Relaxed structures: NbCu2

In NbCu2, a fraction x of the Nb atoms was replaced by V. Every composition used one cell of 12 atoms with 4 of these sites, and the atoms and the lattice relaxed.

NbCu2 (Immm), relaxed in r2SCAN (VASP):
{"group": "Immm", "cell": {"a": 2.617, "b": 3.977, "c": 7.911}, "sites": [["Cu", "4i", 0, 0, 0.3301], ["Nb", "2a", 0, 0, 0]]}

NbCu2 (Immm), relaxed in BEEF-vdW (VASP):
{"group": "Immm", "cell": {"a": 2.65, "b": 4.027, "c": 8.041}, "sites": [["Cu", "4i", 0, 0, 0.3307], ["Nb", "2a", 0, 0, 0]]}

Nb3VCu8 (C2/m), relaxed in BEEF-vdW (VASP):
{"group": "C2/m", "cell": {"a": 8.77, "b": 7.962, "c": 4.787, "beta": 95.63}, "sites": [["Cu", "4g", 0, 0.3239, 0], ["Cu", "4h", 0, 0.1658, 0.5], ["Cu", "8j", 0.2455, 0.1671, 0.254], ["Nb", "2d", 0, 0.5, 0.5], ["Nb", "4i", 0.2447, 0, 0.7625], ["V", "2a", 0, 0, 0]]}

NbVCu4 (C2/m), relaxed in r2SCAN (VASP):
{"group": "C2/m", "cell": {"a": 4.689, "b": 7.76, "c": 4.675, "beta": 114.76}, "sites": [["Cu", "4g", 0, 0.3266, 0], ["Cu", "4h", 0, 0.1657, 0.5], ["Nb", "2d", 0, 0.5, 0.5], ["V", "2a", 0, 0, 0]]}

NbVCu4 (C2/m), relaxed in BEEF-vdW (VASP):
{"group": "C2/m", "cell": {"a": 4.754, "b": 7.887, "c": 4.738, "beta": 114.81}, "sites": [["Cu", "4g", 0, 0.3274, 0], ["Cu", "4h", 0, 0.1651, 0.5], ["Nb", "2d", 0, 0.5, 0.5], ["V", "2a", 0, 0, 0]]}

NbV3Cu8 (C2/m), relaxed in BEEF-vdW (VASP):
{"group": "C2/m", "cell": {"a": 8.534, "b": 7.795, "c": 4.704, "beta": 94.64}, "sites": [["Cu", "4g", 0, 0.1711, 0], ["Cu", "4h", 0, 0.3381, 0.5], ["Cu", "8j", 0.2462, 0.3302, 0.2509], ["Nb", "2c", 0, 0, 0.5], ["V", "2b", 0, 0.5, 0], ["V", "4i", 0.2429, 0.5, 0.7617]]}
